Relaxed structures: In5C3N

Biaxial strain was applied to In5C3N in the (10-10) plane. Positive strain is tensile. The atoms and the rest of the lattice relaxed, so that the only stress is the imposed one.

In5C3N (P63mc), relaxed in r2SCAN (VASP):
{"group": "P6_3mc", "cell": {"a": 3.708, "c": 25.336}, "sites": [["C", "2a", 0, 0, 0.0985], ["C", "2a", 0, 0, 0.3419], ["C", "2b", "1/3", "2/3", 0.9768], ["In", "2a", 0, 0, 0.1878], ["In", "2a", 0, 0, 0.4939], ["In", "2b", "1/3", "2/3", 0.0879], ["In", "2b", "1/3", "2/3", 0.2995], ["In", "2b", "1/3", "2/3", 0.8908], ["N", "2b", "1/3", "2/3", 0.2151]]}

In5C3N (P63mc), relaxed in vdW-DF2 (VASP):
{"group": "P6_3mc", "cell": {"a": 3.813, "c": 26.904}, "sites": [["C", "2a", 0, 0, 0.1018], ["C", "2a", 0, 0, 0.3414], ["C", "2b", "1/3", "2/3", 0.9745], ["In", "2a", 0, 0, 0.1894], ["In", "2a", 0, 0, 0.4902], ["In", "2b", "1/3", "2/3", 0.0904], ["In", "2b", "1/3", "2/3", 0.2988], ["In", "2b", "1/3", "2/3", 0.8891], ["N", "2b", "1/3", "2/3", 0.2165]]}

In5C3N (P63mc), -1.5% biaxial strain in the (10-10) plane, relaxed in r2SCAN (VASP):
{"group": "Cmc2_1", "cell": {"a": 3.652, "b": 6.502, "c": 24.961}, "sites": [["C", "4a", 0, 0.0016, 0.6582], ["C", "4a", 0, 0.0035, 0.9021], ["C", "4a", 0, 0.334, 0.0225], ["In", "4a", 0, 0.0031, 0.8122], ["In", "4a", 0, 0.0053, 0.0056], ["In", "4a", 0, 0.3321, 0.9123], ["In", "4a", 0, 0.333, 0.7004], ["In", "4a", 0, 0.3388, 0.1091], ["N", "4a", 0, 0.3334, 0.7855]]}

In5C3N (P63mc), -1.5% biaxial strain in the (10-10) plane, relaxed in PBEsol (VASP):
{"group": "Cmc2_1", "cell": {"a": 3.635, "b": 6.477, "c": 24.823}, "sites": [["C", "4a", 0, 0.0012, 0.658], ["C", "4a", 0, 0.0037, 0.9024], ["C", "4a", 0, 0.3344, 0.0222], ["In", "4a", 0, 0.0032, 0.8123], ["In", "4a", 0, 0.006, 0.0054], ["In", "4a", 0, 0.3321, 0.9126], ["In", "4a", 0, 0.3324, 0.7003], ["In", "4a", 0, 0.3388, 0.1091], ["N", "4a", 0, 0.3334, 0.7858]]}

In5C3N (P63mc), -1.5% biaxial strain in the (10-10) plane, relaxed in vdW-DF2 (VASP):
{"group": "Cmc2_1", "cell": {"a": 3.756, "b": 6.673, "c": 26.501}, "sites": [["C", "4a", 0, 0.0025, 0.6587], ["C", "4a", 0, 0.0044, 0.8997], ["C", "4a", 0, 0.3371, 0.0244], ["In", "4a", 0, 0.0043, 0.8112], ["In", "4a", 0, 0.0074, 0.0083], ["In", "4a", 0, 0.3321, 0.7011], ["In", "4a", 0, 0.3341, 0.9104], ["In", "4a", 0, 0.3408, 0.1101], ["N", "4a", 0, 0.3357, 0.7842]]}

In5C3N (P63mc), -0.75% biaxial strain in the (10-10) plane, relaxed in r2SCAN (VASP):
{"group": "Cmc2_1", "cell": {"a": 3.68, "b": 6.462, "c": 25.152}, "sites": [["C", "4a", 0, 0.0007, 0.6581], ["C", "4a", 0, 0.0017, 0.9018], ["C", "4a", 0, 0.3336, 0.0229], ["In", "4a", 0, 0.0014, 0.8123], ["In", "4a", 0, 0.0027, 0.0058], ["In", "4a", 0, 0.3326, 0.9123], ["In", "4a", 0, 0.3331, 0.7005], ["In", "4a", 0, 0.3361, 0.1091], ["N", "4a", 0, 0.3333, 0.7852]]}

In5C3N (P63mc), -0.75% biaxial strain in the (10-10) plane, relaxed in PBEsol (VASP):
{"group": "Cmc2_1", "cell": {"a": 3.663, "b": 6.438, "c": 25.012}, "sites": [["C", "4a", 0, 0.0006, 0.6578], ["C", "4a", 0, 0.0022, 0.9021], ["C", "4a", 0, 0.3343, 0.0225], ["In", "4a", 0, 0.0021, 0.8123], ["In", "4a", 0, 0.0035, 0.0057], ["In", "4a", 0, 0.3328, 0.7003], ["In", "4a", 0, 0.3329, 0.9126], ["In", "4a", 0, 0.3358, 0.1092], ["N", "4a", 0, 0.3339, 0.7855]]}

In5C3N (P63mc), -0.75% biaxial strain in the (10-10) plane, relaxed in vdW-DF2 (VASP):
{"group": "Cmc2_1", "cell": {"a": 3.784, "b": 6.637, "c": 26.703}, "sites": [["C", "4a", 0, 0.0003, 0.6586], ["C", "4a", 0, 0.0016, 0.8989], ["C", "4a", 0, 0.3355, 0.025], ["In", "4a", 0, 0.0018, 0.8109], ["In", "4a", 0, 0.0038, 0.0091], ["In", "4a", 0, 0.3326, 0.7011], ["In", "4a", 0, 0.3334, 0.9101], ["In", "4a", 0, 0.3362, 0.1106], ["N", "4a", 0, 0.3342, 0.7839]]}

In5C3N (P63mc), +0.75% biaxial strain in the (10-10) plane, relaxed in r2SCAN (VASP):
{"group": "Cmc2_1", "cell": {"a": 3.735, "b": 6.383, "c": 25.532}, "sites": [["C", "4a", 0, 0.0005, 0.1582], ["C", "4a", 0, 0.0018, 0.4011], ["C", "4a", 0, 0.3331, 0.0237], ["In", "4a", 0, 0.0013, 0.3121], ["In", "4a", 0, 0.0028, 0.5065], ["In", "4a", 0, 0.3308, 0.1094], ["In", "4a", 0, 0.3335, 0.7006], ["In", "4a", 0, 0.3342, 0.9119], ["N", "4a", 0, 0.3335, 0.7845]]}

In5C3N (P63mc), +0.75% biaxial strain in the (10-10) plane, relaxed in PBEsol (VASP):
{"group": "Cmc2_1", "cell": {"a": 3.718, "b": 6.349, "c": 25.39}, "sites": [["C", "4a", 0, 0.0006, 0.1578], ["C", "4a", 0, 0.002, 0.4015], ["C", "4a", 0, 0.3328, 0.0233], ["In", "4a", 0, 0.0019, 0.3122], ["In", "4a", 0, 0.0031, 0.5062], ["In", "4a", 0, 0.3317, 0.1094], ["In", "4a", 0, 0.3336, 0.7004], ["In", "4a", 0, 0.3339, 0.9123], ["N", "4a", 0, 0.3329, 0.7848]]}

In5C3N (P63mc), +0.75% biaxial strain in the (10-10) plane, relaxed in vdW-DF2 (VASP):
{"group": "Cmc2_1", "cell": {"a": 3.842, "b": 6.574, "c": 27.106}, "sites": [["C", "4a", 0, 0.0002, 0.3412], ["C", "4a", 0, 0.0017, 0.1026], ["C", "4a", 0, 0.3313, 0.4738], ["In", "4a", 0, 0.0016, 0.1897], ["In", "4a", 0, 0.0037, 0.9893], ["In", "4a", 0, 0.3306, 0.3887], ["In", "4a", 0, 0.3332, 0.5909], ["In", "4a", 0, 0.3339, 0.7988], ["N", "4a", 0, 0.3327, 0.7169]]}

In5C3N (P63mc), +1.5% biaxial strain in the (10-10) plane, relaxed in r2SCAN (VASP):
{"group": "Cmc2_1", "cell": {"a": 3.763, "b": 6.346, "c": 25.722}, "sites": [["C", "4a", 0, 0.001, 0.1582], ["C", "4a", 0, 0.0035, 0.4007], ["C", "4a", 0, 0.3327, 0.0241], ["In", "4a", 0, 0.0028, 0.3119], ["In", "4a", 0, 0.0054, 0.5069], ["In", "4a", 0, 0.3294, 0.1096], ["In", "4a", 0, 0.3334, 0.7006], ["In", "4a", 0, 0.3348, 0.9116], ["N", "4a", 0, 0.3333, 0.7843]]}

In5C3N (P63mc), +1.5% biaxial strain in the (10-10) plane, relaxed in PBEsol (VASP):
{"group": "Cmc2_1", "cell": {"a": 3.746, "b": 6.314, "c": 25.579}, "sites": [["C", "4a", 0, 0.0011, 0.3421], ["C", "4a", 0, 0.0038, 0.0989], ["C", "4a", 0, 0.3326, 0.4762], ["In", "4a", 0, 0.0033, 0.1879], ["In", "4a", 0, 0.0056, 0.9934], ["In", "4a", 0, 0.3301, 0.3905], ["In", "4a", 0, 0.3335, 0.7995], ["In", "4a", 0, 0.3344, 0.588], ["N", "4a", 0, 0.3329, 0.7155]]}

In5C3N (P63mc), +1.5% biaxial strain in the (10-10) plane, relaxed in vdW-DF2 (VASP):
{"group": "Cmc2_1", "cell": {"a": 3.87, "b": 6.545, "c": 27.308}, "sites": [["C", "4a", 0, 0.0009, 0.3409], ["C", "4a", 0, 0.0029, 0.1035], ["C", "4a", 0, 0.3306, 0.473], ["In", "4a", 0, 0.0029, 0.1901], ["In", "4a", 0, 0.0062, 0.9883], ["In", "4a", 0, 0.3289, 0.3883], ["In", "4a", 0, 0.3338, 0.7987], ["In", "4a", 0, 0.334, 0.5918], ["N", "4a", 0, 0.3323, 0.7174]]}

In5C3N (P63mc), +1.5% biaxial strain in the (10-10) plane, other dimensions held, relaxed in r2SCAN (VASP):
{"group": "Cmc2_1", "cell": {"a": 3.763, "b": 6.421, "c": 25.722}, "sites": [["C", "4a", 0, 0.0009, 0.1583], ["C", "4a", 0, 0.0022, 0.4008], ["C", "4a", 0, 0.3328, 0.024], ["In", "4a", 0, 0.0017, 0.3118], ["In", "4a", 0, 0.0033, 0.507], ["In", "4a", 0, 0.3303, 0.1096], ["In", "4a", 0, 0.3333, 0.7006], ["In", "4a", 0, 0.334, 0.9114], ["N", "4a", 0, 0.333, 0.7843]]}

In5C3N (P63mc), +1.5% biaxial strain in the (10-10) plane, other dimensions held, relaxed in PBEsol (VASP):
{"group": "Cmc2_1", "cell": {"a": 3.746, "b": 6.392, "c": 25.579}, "sites": [["C", "4a", 0, 0.0008, 0.342], ["C", "4a", 0, 0.0021, 0.0988], ["C", "4a", 0, 0.3327, 0.4765], ["In", "4a", 0, 0.0018, 0.188], ["In", "4a", 0, 0.0032, 0.9933], ["In", "4a", 0, 0.3314, 0.3904], ["In", "4a", 0, 0.3335, 0.7995], ["In", "4a", 0, 0.3339, 0.5881], ["N", "4a", 0, 0.3329, 0.7153]]}

In5C3N (P63mc), +1.5% biaxial strain in the (10-10) plane, other dimensions held, relaxed in vdW-DF2 (VASP):
{"group": "Cmc2_1", "cell": {"a": 3.87, "b": 6.604, "c": 27.308}, "sites": [["C", "4a", 0, 0.0009, 0.341], ["C", "4a", 0, 0.0024, 0.1035], ["C", "4a", 0, 0.3311, 0.4731], ["In", "4a", 0, 0.0023, 0.1902], ["In", "4a", 0, 0.0043, 0.9883], ["In", "4a", 0, 0.3301, 0.3882], ["In", "4a", 0, 0.3329, 0.5918], ["In", "4a", 0, 0.3336, 0.7987], ["N", "4a", 0, 0.3321, 0.7172]]}
